Relaxed structures: ThB6

In ThB6, one Th atom in 4 was replaced by Zr, La or Hf. All runs used one cell of 28 atoms, in which the atoms and the lattice relaxed.

ThB6 (Pm-3m), relaxed in LDA+SOC (our DFT code):
{"group": "Pm-3m", "cell": {"a": 4.056}, "sites": [["B", "6f", 0.1977, 0.5, 0.5], ["Th", "1a", 0, 0, 0]]}

Zr substituting for Th in ThB6 (Pm-3m), 1 in 4, relaxed in r2SCAN (our DFT code):
{"group": "I4mm", "cell": {"a": 8.189, "c": 8.283}, "sites": [["B", "8c", 0.242, 0.242, 0.1026], ["B", "8c", 0.2428, 0.2428, 0.9052], ["B", "16e", 0.0989, 0.2504, 0.7456], ["B", "16e", 0.0995, 0.2497, 0.2607], ["Th", "2a", 0, 0, 0.4978], ["Th", "4b", 0, 0.5, 0.0105], ["Zr", "2a", 0, 0, 0.9042]]}

Zr substituting for Th in ThB6 (Pm-3m), 1 in 4, relaxed in PBEsol (VASP):
{"group": "I4mm", "cell": {"a": 8.146, "c": 8.25}, "sites": [["B", "8c", 0.241, 0.241, 0.1026], ["B", "8c", 0.242, 0.242, 0.9055], ["B", "16e", 0.0988, 0.2503, 0.7447], ["B", "16e", 0.0995, 0.25, 0.2618], ["Th", "2a", 0, 0, 0.4967], ["Th", "4b", 0, 0.5, 0.0097], ["Zr", "2a", 0, 0, 0.9041]]}

Zr substituting for Th in ThB6 (Pm-3m), 1 in 4, relaxed in LDA+SOC (our DFT code):
{"group": "I4mm", "cell": {"a": 8.081, "c": 8.187}, "sites": [["B", "8c", 0.2411, 0.2411, 0.1028], ["B", "8c", 0.2419, 0.2419, 0.9054], ["B", "16e", 0.0989, 0.2503, 0.7448], ["B", "16e", 0.0996, 0.25, 0.2618], ["Th", "2a", 0, 0, 0.4962], ["Th", "4b", 0, 0.5, 0.0092], ["Zr", "2a", 0, 0, 0.905]]}

La substituting for Th in ThB6 (Pm-3m), 1 in 4, relaxed in r2SCAN (our DFT code):
{"group": "Im-3m", "cell": {"a": 8.237}, "sites": [["B", "48k", 0.099, 0.2504, 0.2504], ["La", "2a", 0, 0, 0], ["Th", "6b", 0, 0, 0.5]]}

La substituting for Th in ThB6 (Pm-3m), 1 in 4, relaxed in PBEsol (VASP):
{"group": "Im-3m", "cell": {"a": 8.194}, "sites": [["B", "48k", 0.0989, 0.2504, 0.2504], ["La", "2a", 0, 0, 0], ["Th", "6b", 0, 0, 0.5]]}

La substituting for Th in ThB6 (Pm-3m), 1 in 4, relaxed in LDA+SOC (our DFT code):
{"group": "Im-3m", "cell": {"a": 8.131}, "sites": [["B", "48k", 0.0991, 0.2504, 0.2504], ["La", "2a", 0, 0, 0], ["Th", "6b", 0, 0, 0.5]]}

Hf substituting for Th in ThB6 (Pm-3m), 1 in 4, relaxed in r2SCAN (our DFT code):
{"group": "I4mm", "cell": {"a": 8.181, "c": 8.294}, "sites": [["B", "8c", 0.2409, 0.2409, 0.8962], ["B", "8c", 0.2417, 0.2417, 0.0935], ["B", "16e", 0.0988, 0.2501, 0.2541], ["B", "16e", 0.0996, 0.2499, 0.7374], ["Hf", "2a", 0, 0, 0.1057], ["Th", "2a", 0, 0, 0.5035], ["Th", "4b", 0, 0.5, 0.4873]]}

Hf substituting for Th in ThB6 (Pm-3m), 1 in 4, relaxed in PBEsol (VASP):
{"group": "I4mm", "cell": {"a": 8.138, "c": 8.26}, "sites": [["B", "8c", 0.2398, 0.2398, 0.8963], ["B", "8c", 0.2408, 0.2408, 0.0933], ["B", "16e", 0.0987, 0.25, 0.2551], ["B", "16e", 0.0995, 0.2503, 0.7362], ["Hf", "2a", 0, 0, 0.1048], ["Th", "2a", 0, 0, 0.5043], ["Th", "4b", 0, 0.5, 0.4884]]}

Hf substituting for Th in ThB6 (Pm-3m), 1 in 4, relaxed in LDA+SOC (our DFT code):
{"group": "I4mm", "cell": {"a": 8.074, "c": 8.197}, "sites": [["B", "8c", 0.24, 0.24, 0.8961], ["B", "8c", 0.2409, 0.2409, 0.0935], ["B", "16e", 0.0989, 0.25, 0.255], ["B", "16e", 0.0997, 0.2503, 0.7363], ["Hf", "2a", 0, 0, 0.1043], ["Th", "2a", 0, 0, 0.5045], ["Th", "4b", 0, 0.5, 0.4888]]}
